Relaxed structures: Cd4S2SeTe

Hydrostatic pressure was applied to Cd4S2SeTe. The atoms and the lattice relaxed at each pressure.

Cd4S2SeTe (Pm), relaxed in PBEsol (VASP):
{"group": "Pm", "cell": {"a": 7.011, "b": 4.286, "c": 7.413, "beta": 90.01}, "sites": [["Cd", "1a", 0.5188, 0, 0.5142], ["Cd", "1a", 0.9946, 0, 0.8333], ["Cd", "1b", 0.5201, 0.5, 0.9869], ["Cd", "1b", 0.9695, 0.5, 0.3323], ["S", "1a", 0.878, 0, 0.5042], ["S", "1b", 0.8809, 0.5, 0.9945], ["Se", "1a", 0.3736, 0, 0.8372], ["Te", "1b", 0.3685, 0.5, 0.3308]]}

Cd4S2SeTe (Pm), relaxed in PBE+D3(BJ) (CP2K):
{"group": "Pm", "cell": {"a": 7.059, "b": 4.309, "c": 7.451, "beta": 90.02}, "sites": [["Cd", "1a", 0.5192, 0, 0.5144], ["Cd", "1a", 0.9953, 0, 0.8334], ["Cd", "1b", 0.5212, 0.5, 0.9865], ["Cd", "1b", 0.9681, 0.5, 0.3324], ["S", "1a", 0.8781, 0, 0.5045], ["S", "1b", 0.8813, 0.5, 0.9942], ["Se", "1a", 0.3733, 0, 0.8375], ["Te", "1b", 0.3674, 0.5, 0.3305]]}

Cd4S2SeTe (Pm), at 0.5 GPa, relaxed in PBEsol (VASP):
{"group": "Pm", "cell": {"a": 6.991, "b": 4.273, "c": 7.389, "beta": 90.01}, "sites": [["Cd", "1a", 0.5189, 0, 0.5142], ["Cd", "1a", 0.9947, 0, 0.8333], ["Cd", "1b", 0.5204, 0.5, 0.9868], ["Cd", "1b", 0.9691, 0.5, 0.3322], ["S", "1a", 0.8782, 0, 0.5042], ["S", "1b", 0.8811, 0.5, 0.9944], ["Se", "1a", 0.3734, 0, 0.8373], ["Te", "1b", 0.3682, 0.5, 0.3307]]}

Cd4S2SeTe (Pm), at 0.5 GPa, relaxed in PBE+D3(BJ) (CP2K):
{"group": "Pm", "cell": {"a": 7.038, "b": 4.295, "c": 7.425, "beta": 90.01}, "sites": [["Cd", "1a", 0.5194, 0, 0.5145], ["Cd", "1a", 0.9954, 0, 0.8334], ["Cd", "1b", 0.5215, 0.5, 0.9865], ["Cd", "1b", 0.9677, 0.5, 0.3323], ["S", "1a", 0.8783, 0, 0.5045], ["S", "1b", 0.8816, 0.5, 0.9941], ["Se", "1a", 0.3732, 0, 0.8377], ["Te", "1b", 0.367, 0.5, 0.3304]]}

Cd4S2SeTe (Pm), at 1 GPa, relaxed in PBEsol (VASP):
{"group": "Pm", "cell": {"a": 6.972, "b": 4.26, "c": 7.365, "beta": 90.01}, "sites": [["Cd", "1a", 0.519, 0, 0.5144], ["Cd", "1a", 0.9948, 0, 0.8332], ["Cd", "1b", 0.5208, 0.5, 0.9869], ["Cd", "1b", 0.9687, 0.5, 0.3321], ["S", "1a", 0.8784, 0, 0.5042], ["S", "1b", 0.8814, 0.5, 0.9942], ["Se", "1a", 0.3733, 0, 0.8376], ["Te", "1b", 0.3678, 0.5, 0.3307]]}

Cd4S2SeTe (Pm), at 1 GPa, relaxed in PBE+D3(BJ) (CP2K):
{"group": "Pm", "cell": {"a": 7.019, "b": 4.282, "c": 7.399, "beta": 90.01}, "sites": [["Cd", "1a", 0.5195, 0, 0.5147], ["Cd", "1a", 0.9955, 0, "5/6"], ["Cd", "1b", 0.5219, 0.5, 0.9865], ["Cd", "1b", 0.9673, 0.5, 0.3322], ["S", "1a", 0.8785, 0, 0.5044], ["S", "1b", 0.8818, 0.5, 0.9939], ["Se", "1a", 0.373, 0, 0.838], ["Te", "1b", 0.3666, 0.5, 0.3305]]}

Cd4S2SeTe (Pm), at 1.5 GPa, relaxed in PBEsol (VASP):
{"group": "Pm", "cell": {"a": 6.954, "b": 4.248, "c": 7.342, "beta": 90.0}, "sites": [["Cd", "1a", 0.0052, 0, 0.1669], ["Cd", "1a", 0.4809, 0, 0.4855], ["Cd", "1b", 0.0317, 0.5, 0.668], ["Cd", "1b", 0.4789, 0.5, 0.0131], ["S", "1a", 0.1215, 0, 0.4959], ["S", "1b", 0.1184, 0.5, 0.006], ["Se", "1a", 0.6269, 0, 0.1621], ["Te", "1b", 0.6325, 0.5, 0.6692]]}

Cd4S2SeTe (Pm), at 1.5 GPa, relaxed in PBE+D3(BJ) (CP2K):
{"group": "Pm", "cell": {"a": 7.0, "b": 4.269, "c": 7.375, "beta": 90.0}, "sites": [["Cd", "1a", 0.5196, 0, 0.5148], ["Cd", "1a", 0.9956, 0, 0.8332], ["Cd", "1b", 0.5222, 0.5, 0.9865], ["Cd", "1b", 0.9669, 0.5, 0.332], ["S", "1a", 0.8786, 0, 0.5044], ["S", "1b", 0.8821, 0.5, 0.9936], ["Se", "1a", 0.3729, 0, 0.8383], ["Te", "1b", 0.3662, 0.5, 0.3305]]}

Cd4S2SeTe (Pm), at 2 GPa, relaxed in PBEsol (VASP):
{"group": "Pm", "cell": {"a": 6.936, "b": 4.236, "c": 7.32, "beta": 90.0}, "sites": [["Cd", "1a", 0.5191, 0, 0.4854], ["Cd", "1a", 0.9949, 0, 0.167], ["Cd", "1b", 0.5214, 0.5, 0.013], ["Cd", "1b", 0.9679, 0.5, 0.6682], ["S", "1a", 0.8786, 0, 0.496], ["S", "1b", 0.8819, 0.5, 0.0062], ["Se", "1a", 0.373, 0, 0.1618], ["Te", "1b", 0.3671, 0.5, 0.6692]]}

Cd4S2SeTe (Pm), at 2 GPa, relaxed in r2SCAN (VASP):
{"group": "Pm", "cell": {"a": 6.996, "b": 4.279, "c": 7.392, "beta": 90.0}, "sites": [["Cd", "1a", 0.5191, 0, 0.4854], ["Cd", "1a", 0.9955, 0, 0.1668], ["Cd", "1b", 0.5203, 0.5, 0.013], ["Cd", "1b", 0.968, 0.5, 0.6683], ["S", "1a", 0.8787, 0, 0.4958], ["S", "1b", 0.8813, 0.5, 0.0063], ["Se", "1a", 0.3735, 0, 0.1622], ["Te", "1b", 0.3677, 0.5, 0.6688]]}

Cd4S2SeTe (Pm), at 2 GPa, relaxed in PBE+D3(BJ) (CP2K):
{"group": "Pm", "cell": {"a": 6.982, "b": 4.257, "c": 7.351, "beta": 90.01}, "sites": [["Cd", "1a", 0.5197, 0, 0.485], ["Cd", "1a", 0.9957, 0, 0.1669], ["Cd", "1b", 0.5226, 0.5, 0.0134], ["Cd", "1b", 0.9665, 0.5, 0.6682], ["S", "1a", 0.8787, 0, 0.4957], ["S", "1b", 0.8823, 0.5, 0.0066], ["Se", "1a", 0.3727, 0, 0.1613], ["Te", "1b", 0.3658, 0.5, 0.6694]]}
